Relaxed structures: InGaO3

In InGaO3, one Ga atom in 8 was replaced by Si, Hg or Pb. All runs used one cell of 40 atoms, in which the atoms and the lattice relaxed.

Si substituting for Ga in InGaO3 (R32), 1 in 8, relaxed in PBEsol (VASP):
{"group": "R3", "cell": {"a": 10.574, "c": 13.874}, "sites": [["Ga", "3a", 0, 0, 0.8909], ["Ga", "9b", 0.001, 0.5007, 0.1052], ["Ga", "9b", 0.0039, 0.5033, 0.8935], ["In", "3a", 0, 0, 0.391], ["In", "3a", 0, 0, 0.607], ["In", "9b", 0.001, 0.4996, 0.3923], ["In", "9b", 0.0028, 0.5033, 0.6103], ["O", "9b", 0.0015, 0.3619, 0.9978], ["O", "9b", 0.0026, 0.6612, 0.5019], ["O", "9b", 0.0058, 0.1736, 0.8352], ["O", "9b", 0.0275, 0.8323, 0.3336], ["O", "9b", 0.1321, 0.1318, 0.0069], ["O", "9b", 0.1522, 0.0024, 0.1612], ["O", "9b", 0.1654, 0.003, 0.4989], ["O", "9b", 0.1668, 0.6948, 0.3341], ["Si", "3a", 0, 0, 0.0986]]}

Hg substituting for Ga in InGaO3 (R32), 1 in 8, spin-polarized, relaxed in PBEsol (VASP):
{"group": "R3", "cell": {"a": 10.65, "c": 14.041}, "sites": [["Ga", "3a", 0, 0, 0.8928], ["Ga", "9b", 0.0009, 0.4999, 0.1061], ["Ga", "9b", 0.1692, 0.8295, 0.2302], ["Hg", "3a", 0, 0, 0.1168], ["In", "3a", 0, 0, 0.3924], ["In", "3a", 0, 0, 0.6079], ["In", "9b", 0.0007, 0.4983, 0.6094], ["In", "9b", 0.0044, 0.5027, 0.3928], ["O", "9b", 0.0031, 0.1603, 0.5008], ["O", "9b", 0.0034, 0.1688, 0.832], ["O", "9b", 0.0051, 0.6696, 0.8313], ["O", "9b", 0.0274, 0.8344, 0.3311], ["O", "9b", 0.0291, 0.3344, 0.3363], ["O", "9b", 0.1419, 0.4698, 0.8362], ["O", "9b", 0.1492, 0.1412, 0.9907], ["O", "9b", 0.168, 0.6956, 0.3329]]}

Pb substituting for Ga in InGaO3 (R32), 1 in 8, spin-polarized, relaxed in PBEsol (VASP):
{"group": "R3", "cell": {"a": 10.682, "c": 14.032}, "sites": [["Ga", "3a", 0, 0, 0.8914], ["Ga", "9b", 0.0013, 0.5001, 0.1064], ["Ga", "9b", 0.1699, 0.8292, 0.2304], ["In", "3a", 0, 0, 0.3921], ["In", "3a", 0, 0, 0.6071], ["In", "9b", 0.0029, 0.5, 0.6096], ["In", "9b", 0.0079, 0.5041, 0.3917], ["O", "9b", 0.0034, 0.1683, 0.8322], ["O", "9b", 0.0035, 0.1602, 0.5006], ["O", "9b", 0.005, 0.6696, 0.8312], ["O", "9b", 0.0268, 0.8344, 0.33], ["O", "9b", 0.0289, 0.3336, 0.336], ["O", "9b", 0.14, 0.4679, 0.8352], ["O", "9b", 0.148, 0.1401, 0.9941], ["O", "9b", 0.1694, 0.6969, 0.3328], ["Pb", "3a", 0, 0, 0.1183]]}
